Computed properties of Cs2SrHgCl6 (Fm-3m)

This crystal was modelled from Cs2SrCdCl6 (Fm-3m) by replacing Cd by Hg.

The geometry is from HSE06 (VASP, 450 eV cutoff) under symmetry constraints. Values from r2SCAN (VASP) and the machine-learned potential PET-MAD-S 1.6+D3(BJ) follow a separate relaxation.

Computing times, on virtual CPUs of a shared Intel Xeon server
Method | k-points | One run
HSE06 (VASP) | 3×3×3 | not given
r2SCAN (VASP) | 4×4×4 | not given
r2SCAN+D3(BJ) (GPAW) | 4×4×4 | 5.5 min on 2 CPUs
TASK (GPAW) | 4×4×4 | 3.2 min on 2 CPUs
DD-RSH-CAM (VASP) | 2×2×2 | not given
PET-MAD-S 1.6+D3(BJ) | n/a | under 1 s on 1 CPU
One run is the wall time to compute the 10-atom cell from scratch, at fixed geometry with those k-points, plus any analysis of its bands, orbitals and charges, which differs between methods. One run of DD-RSH-CAM (VASP) leaves out the run for its permittivity. Semilocal runs correct the energies, forces and stresses of HSE06 (VASP) for a coarse k-mesh, and a single run's time leaves them out.

Spin-orbit coupling is left out of the properties listed below, though the crystal holds Hg.

The crystal is cubic (Fm-3m). Its primitive cell in POSCAR format:
Cs2SrHgCl6
1.0
0 5.518 5.518
5.518 0 5.518
5.518 5.518 0
Cl Sr Hg Cs
6 1 1 2
Direct
0.7421 0.2579 0.2579
0.2579 0.7421 0.7421
0.2579 0.7421 0.2579
0.7421 0.2579 0.7421
0.2579 0.2579 0.7421
0.7421 0.7421 0.2579
0 0 0
0.5 0.5 0.5
0.25 0.25 0.25
0.75 0.75 0.75

Sr has 6 Cl at 2.85 Å; Hg has 6 Cl at 2.67 Å.

Property | HSE06 | r2SCAN | PET-MAD-S 1.6+D3(BJ)
Band gap (eV) | 4.05 | 3.25 | n/a
Formation energy (eV/atom) | −1.841 | −1.995 | −2.090
Volume per atom (Å³) | 33.60 | 33.20 | 32.59
Bulk modulus (GPa) | n/a | n/a | 28
Harmonic-mean electron mass (m_e) | n/a | 0.475 | n/a
Harmonic-mean hole mass (m_e) | n/a | 0.94 | n/a

In HSE06 the gap is indirect. The hybrid DD-RSH-CAM in the program VASP disagrees on the band gap, giving 5.89 eV. TASK in the program GPAW disagrees on the harmonic-mean electron mass, giving 0.674 m_e.

At 0 K, PBEsol in the program VASP finds it unstable, with imaginary vibration at the zone centre (down to 41i cm⁻¹).